Relaxed structures: Sn7Ge4Si

One point defect at a time was put into Sn7Ge4Si: Si-on-Ge antisite (site 1 of 4); Sn vacancy (site 7 of 7); Ge interstitial. The perfect cell has 36 atoms. Its lattice was held, and the atoms relaxed.

Sn7Ge4Si (P3m1), relaxed in optB88-vdW (CP2K):
{"group": "P3m1", "cell": {"a": 4.463, "c": 21.936}, "sites": [["Ge", "1a", 0, 0, 0.6222], ["Ge", "1b", "1/3", "2/3", 0.4304], ["Ge", "1b", "1/3", "2/3", 0.7863], ["Ge", "1c", "2/3", "1/3", 0.9508], ["Si", "1c", "2/3", "1/3", 0.4609], ["Sn", "1a", 0, 0, 0.125], ["Sn", "1a", 0, 0, 0.2559], ["Sn", "1a", 0, 0, 0.746], ["Sn", "1b", "1/3", "2/3", 0.3065], ["Sn", "1b", "1/3", "2/3", 0.9101], ["Sn", "1c", "2/3", "1/3", 0.0742], ["Sn", "1c", "2/3", "1/3", 0.5817]]}

A neutral Si-on-Ge antisite (site 1 of 4) in Sn7Ge4Si (P3m1), 36-atom cell, relaxed in r2SCAN (our DFT code):
{"group": "P31m", "cell": {"a": 7.575, "c": 21.519}, "sites": [["Ge", "1a", 0, 0, 0.7863], ["Ge", "2b", "1/3", "2/3", 0.4299], ["Ge", "2b", "1/3", "2/3", 0.7866], ["Ge", "3c", 0, 0.3334, 0.9505], ["Ge", "3c", 0, 0.6661, 0.6227], ["Si", "1a", 0, 0, 0.4302], ["Si", "3c", 0, 0.3268, 0.4606], ["Sn", "1a", 0, 0, 0.3087], ["Sn", "1a", 0, 0, 0.91], ["Sn", "2b", "1/3", "2/3", 0.3065], ["Sn", "2b", "1/3", "2/3", 0.9101], ["Sn", "3c", 0, 0.3325, 0.5822], ["Sn", "3c", 0, 0.3338, 0.0734], ["Sn", "3c", 0, 0.6663, 0.7461], ["Sn", "3c", 0, 0.6673, 0.125], ["Sn", "3c", 0, 0.668, 0.2557]]}

A neutral Si-on-Ge antisite (site 1 of 4) in Sn7Ge4Si (P3m1), 36-atom cell, relaxed in PBEsol (our DFT code):
{"group": "P31m", "cell": {"a": 7.545, "c": 21.486}, "sites": [["Ge", "1a", 0, 0, 0.7859], ["Ge", "2b", "1/3", "2/3", 0.4311], ["Ge", "2b", "1/3", "2/3", 0.7862], ["Ge", "3c", 0, 0.3334, 0.9501], ["Ge", "3c", 0, 0.666, 0.6224], ["Si", "1a", 0, 0, 0.4312], ["Si", "3c", 0, 0.3262, 0.4603], ["Sn", "1a", 0, 0, 0.3097], ["Sn", "1a", 0, 0, 0.9095], ["Sn", "2b", "1/3", "2/3", 0.3076], ["Sn", "2b", "1/3", "2/3", 0.9096], ["Sn", "3c", 0, 0.3323, 0.5818], ["Sn", "3c", 0, 0.3339, 0.073], ["Sn", "3c", 0, 0.6663, 0.7459], ["Sn", "3c", 0, 0.6675, 0.1255], ["Sn", "3c", 0, 0.668, 0.2559]]}

A neutral Si-on-Ge antisite (site 1 of 4) in Sn7Ge4Si (P3m1), 36-atom cell, relaxed in optB88-vdW (CP2K):
{"group": "P31m", "cell": {"a": 7.73, "c": 21.936}, "sites": [["Ge", "1a", 0, 0, 0.7858], ["Ge", "2b", "1/3", "2/3", 0.4302], ["Ge", "2b", "1/3", "2/3", 0.7863], ["Ge", "3c", 0, 0.3334, 0.9509], ["Ge", "3c", 0, 0.6658, 0.6217], ["Si", "1a", 0, 0, 0.4307], ["Si", "3c", 0, 0.3232, 0.4601], ["Sn", "1a", 0, 0, 0.3092], ["Sn", "1a", 0, 0, 0.91], ["Sn", "2b", "1/3", "2/3", 0.3065], ["Sn", "2b", "1/3", "2/3", 0.9101], ["Sn", "3c", 0, 0.3319, 0.581], ["Sn", "3c", 0, 0.3339, 0.0745], ["Sn", "3c", 0, 0.6661, 0.7456], ["Sn", "3c", 0, 0.6675, 0.1255], ["Sn", "3c", 0, 0.6681, 0.2566]]}

A neutral Sn vacancy (site 7 of 7) in Sn7Ge4Si (P3m1), 36-atom cell, relaxed in r2SCAN (our DFT code):
{"group": "P31m", "cell": {"a": 7.575, "c": 21.519}, "sites": [["Ge", "1a", 0, 0, 0.4314], ["Ge", "1a", 0, 0, 0.8085], ["Ge", "2b", "1/3", "2/3", 0.4311], ["Ge", "2b", "1/3", "2/3", 0.7893], ["Ge", "3c", 0, 0.2923, 0.9388], ["Ge", "3c", 0, 0.6701, 0.6282], ["Si", "3c", 0, 0.3346, 0.4637], ["Sn", "1a", 0, 0, 0.3061], ["Sn", "2b", "1/3", "2/3", 0.3064], ["Sn", "2b", "1/3", "2/3", 0.9128], ["Sn", "3c", 0, 0.3329, 0.0624], ["Sn", "3c", 0, 0.3347, 0.5866], ["Sn", "3c", 0, 0.6659, 0.252], ["Sn", "3c", 0, 0.6697, 0.12], ["Sn", "3c", 0, 0.6754, 0.7535]]}

A neutral Sn vacancy (site 7 of 7) in Sn7Ge4Si (P3m1), 36-atom cell, relaxed in PBEsol (our DFT code):
{"group": "P31m", "cell": {"a": 7.545, "c": 21.486}, "sites": [["Ge", "1a", 0, 0, 0.4323], ["Ge", "1a", 0, 0, 0.8245], ["Ge", "2b", "1/3", "2/3", 0.4319], ["Ge", "2b", "1/3", "2/3", 0.7893], ["Ge", "3c", 0, 0.2797, 0.9334], ["Ge", "3c", 0, 0.6709, 0.6305], ["Si", "3c", 0, 0.3349, 0.4645], ["Sn", "1a", 0, 0, 0.3062], ["Sn", "2b", "1/3", "2/3", 0.3067], ["Sn", "2b", "1/3", "2/3", 0.9132], ["Sn", "3c", 0, 0.3316, 0.0579], ["Sn", "3c", 0, 0.3353, 0.5878], ["Sn", "3c", 0, 0.6654, 0.2503], ["Sn", "3c", 0, 0.6685, 0.1176], ["Sn", "3c", 0, 0.6843, 0.7564]]}

A neutral Sn vacancy (site 7 of 7) in Sn7Ge4Si (P3m1), 36-atom cell, relaxed in optB88-vdW (CP2K):
{"group": "P31m", "cell": {"a": 7.73, "c": 21.936}, "sites": [["Ge", "1a", 0, 0, 0.4312], ["Ge", "1a", 0, 0, 0.8122], ["Ge", "2b", "1/3", "2/3", 0.4311], ["Ge", "2b", "1/3", "2/3", 0.7899], ["Ge", "3c", 0, 0.2798, 0.9378], ["Ge", "3c", 0, 0.6698, 0.6277], ["Si", "3c", 0, 0.3346, 0.4636], ["Sn", "1a", 0, 0, 0.3056], ["Sn", "2b", "1/3", "2/3", 0.3061], ["Sn", "2b", "1/3", "2/3", 0.914], ["Sn", "3c", 0, 0.3332, 0.0626], ["Sn", "3c", 0, 0.3344, 0.5855], ["Sn", "3c", 0, 0.6656, 0.2525], ["Sn", "3c", 0, 0.6703, 0.1201], ["Sn", "3c", 0, 0.6773, 0.7534]]}

A neutral Ge interstitial in Sn7Ge4Si (P3m1), 36-atom cell, relaxed in r2SCAN (our DFT code):
37
Lattice="0 7.5746 0 -6.5598 -3.7873 0 0 0 21.5193" pbc="T T T"
Sn -2.682 3.747 0.835
Ge -5.299 -2.456 1.357
Sn -1.633 0.647 1.567
Sn -0.294 5.495 1.591
Sn -4.468 -0.103 2.584
Sn -4.588 3.079 3.143
Sn -0.913 2.98 3.249
Sn -0.1 0.224 5.189
Sn -4.538 0.071 5.506
Sn -2.357 3.825 5.612
Sn -2.212 -1.113 6.5
Sn -4.653 2.632 6.679
Sn -0.121 2.563 6.759
Ge -2.237 -1.19 9.21
Ge -4.457 2.573 9.32
Ge -0.055 2.577 9.378
Si -4.43 -2.467 9.948
Si -2.258 1.318 9.952
Si -0.079 5.118 9.964
Sn -4.472 -2.438 12.55
Sn -2.303 1.337 12.553
Sn -0.125 5.142 12.559
Ge -4.497 0.088 13.399
Ge -0.112 0.092 13.41
Ge -2.304 3.869 13.401
Sn -4.525 0.11 16.04
Sn -2.342 3.905 16.036
Sn -0.157 0.108 16.058
Ge -2.354 -1.152 16.924
Ge -4.517 2.637 16.89
Ge -0.163 2.647 16.874
Sn -4.591 2.651 19.534
Sn -0.232 2.67 19.504
Sn -2.389 -1.127 19.586
Ge -4.632 -2.38 20.437
Ge -0.188 5.175 20.445
Ge -2.373 1.431 20.507

A neutral Ge interstitial in Sn7Ge4Si (P3m1), 36-atom cell, relaxed in PBEsol (our DFT code):
37
Lattice="0 7.5449 0 -6.5341 -3.7724 0 0 0 21.4864" pbc="T T T"
Sn -2.576 3.753 0.788
Ge -5.227 -2.506 1.419
Sn -1.557 0.644 1.642
Sn -0.155 5.504 1.605
Sn -4.368 -0.115 2.541
Sn -4.353 3.036 3.216
Sn -0.859 3.065 3.289
Sn -0.192 0.228 4.948
Sn -4.591 0.104 5.455
Sn -2.411 3.853 5.646
Sn -2.231 -1.029 6.495
Sn -4.776 2.676 6.648
Sn -0.172 2.478 6.706
Ge -2.262 -1.172 9.198
Ge -4.479 2.574 9.294
Ge -0.087 2.568 9.342
Si -4.444 -2.45 9.917
Si -2.281 1.322 9.921
Si -0.111 5.1 9.925
Sn -4.475 -2.429 12.52
Sn -2.319 1.338 12.523
Sn -0.147 5.116 12.523
Ge -4.499 0.086 13.377
Ge -0.133 0.088 13.378
Ge -2.314 3.854 13.384
Sn -4.508 0.101 16.02
Sn -0.158 0.094 16.03
Sn -2.333 3.883 16.021
Ge -2.344 -1.155 16.912
Ge -4.498 2.618 16.875
Ge -0.159 2.621 16.857
Sn -4.554 2.622 19.522
Sn -0.229 2.618 19.492
Sn -2.366 -1.141 19.579
Ge -4.596 -2.392 20.449
Ge -0.175 5.122 20.429
Ge -2.358 1.394 20.54

A neutral Ge interstitial in Sn7Ge4Si (P3m1), 36-atom cell, relaxed in optB88-vdW (CP2K):
37
Lattice="0 7.73 0 -6.6943 -3.865 0 0 0 21.9356" pbc="T T T"
Sn -2.688 3.902 0.794
Ge -5.388 -2.457 1.375
Sn -0.182 5.662 1.603
Sn -1.622 0.694 1.672
Sn -4.495 -0.085 2.658
Sn -4.547 3.214 3.229
Sn -0.999 3.209 3.335
Sn -0.164 0.156 5.238
Sn -4.656 0.024 5.645
Sn -2.417 3.861 5.873
Sn -2.285 -1.157 6.677
Sn -4.822 2.641 6.822
Sn -0.121 2.506 6.898
Ge -2.309 -1.237 9.429
Ge -4.578 2.6 9.515
Ge -0.076 2.597 9.572
Si -4.546 -2.543 10.154
Si -2.328 1.325 10.153
Si -0.103 5.195 10.163
Sn -4.575 -2.503 12.782
Sn -2.365 1.355 12.783
Sn -0.139 5.229 12.787
Ge -4.599 0.076 13.643
Ge -0.127 0.079 13.643
Ge -2.361 3.938 13.644
Sn -4.617 0.11 16.336
Sn -0.158 0.106 16.344
Sn -2.389 3.986 16.329
Ge -2.398 -1.172 17.223
Ge -4.606 2.692 17.19
Ge -0.167 2.698 17.168
Sn -0.257 2.724 19.85
Sn -2.418 -1.125 19.939
Sn -4.669 2.729 19.887
Ge -4.727 -2.386 20.789
Ge -0.169 5.291 20.808
Ge -2.421 1.464 20.93
